Relaxed structures: ZrO2

Films of ZrO2 with (100) faces were cut to different thicknesses. Each has the bulk's composition, and bare surfaces. The in-plane lattice was held at the bulk's, and all atoms relaxed.

The (100) surface of ZrO2 (I41/amd), 4.0 Å film, relaxed in PBE (Quantum ESPRESSO):
12
Lattice="4.032 0 0 0 10.7577 0 0 0 15.0135" pbc="T T F"
O 0 0.748 6.352
O 2.016 7.32 6.352
O 2.016 3.185 6.609
O 0 4.884 6.609
Zr 0 2.687 6.874
Zr 2.016 5.382 6.874
Zr 0 0.003 8.14
Zr 2.016 8.065 8.14
O 0 8.564 8.404
O 2.016 10.262 8.404
O 0 1.941 8.662
O 2.016 6.127 8.662

The (100) surface of ZrO2 (I41/amd), 6.0 Å film, relaxed in PBE (Quantum ESPRESSO):
18
Lattice="4.032 0 0 0 10.7577 0 0 0 17.0269" pbc="T T F"
O 2.016 3.134 6.139
O 0 4.935 6.139
Zr 0 2.692 6.558
Zr 2.016 5.376 6.558
O 0 0.749 6.659
O 2.016 7.319 6.659
O 0 2.793 8.513
O 2.016 5.276 8.513
Zr 2.016 8.109 8.513
O 0 8.619 8.513
O 2.016 10.207 8.513
Zr 0 10.717 8.513
O 0 0.749 10.367
O 2.016 7.319 10.367
Zr 0 2.692 10.469
Zr 2.016 5.376 10.469
O 2.016 3.134 10.888
O 0 4.935 10.888

The (100) surface of ZrO2 (I41/amd), 8.1 Å film, relaxed in PBE (Quantum ESPRESSO):
24
Lattice="4.032 0 0 0 10.7577 0 0 0 19.0404" pbc="T T F"
O 2.016 3.17 6.373
O 0 4.898 6.373
O 0 0.729 6.465
O 2.016 7.34 6.465
Zr 0 2.672 6.692
Zr 2.016 5.396 6.692
Zr 2.016 8.072 8.323
Zr 0 10.754 8.323
O 0 8.598 8.361
O 2.016 10.228 8.361
O 0 2.253 8.607
O 2.016 5.815 8.607
O 0 0.437 10.433
O 2.016 7.632 10.433
Zr 0 2.693 10.717
O 2.016 3.219 10.679
O 0 4.849 10.679
Zr 2.016 5.375 10.717
Zr 0 0.017 12.348
Zr 2.016 8.051 12.348
O 0 1.961 12.576
O 2.016 6.108 12.576
O 0 8.549 12.667
O 2.016 10.277 12.667

The (100) surface of ZrO2 (I41/amd), 10.1 Å film, relaxed in PBE (Quantum ESPRESSO):
30
Lattice="4.032 0 0 0 10.7577 0 0 0 21.0539" pbc="T T F"
O 2.016 3.149 6.245
O 0 4.919 6.245
O 0 0.668 6.519
O 2.016 7.4 6.519
Zr 0 2.621 6.569
Zr 2.016 5.447 6.569
Zr 0 0.006 8.437
Zr 2.016 8.062 8.437
O 0 2.304 8.502
O 2.016 5.764 8.502
O 0 8.603 8.476
O 2.016 10.223 8.476
O 0 0.585 10.527
Zr 0 2.698 10.527
O 2.016 3.201 10.527
O 0 4.867 10.527
Zr 2.016 5.371 10.527
O 2.016 7.484 10.527
Zr 0 0.006 12.617
O 0 2.304 12.552
O 2.016 5.764 12.552
Zr 2.016 8.062 12.617
O 0 8.603 12.578
O 2.016 10.223 12.578
O 0 0.668 14.535
Zr 0 2.621 14.485
Zr 2.016 5.447 14.485
O 2.016 7.4 14.535
O 2.016 3.149 14.809
O 0 4.919 14.809
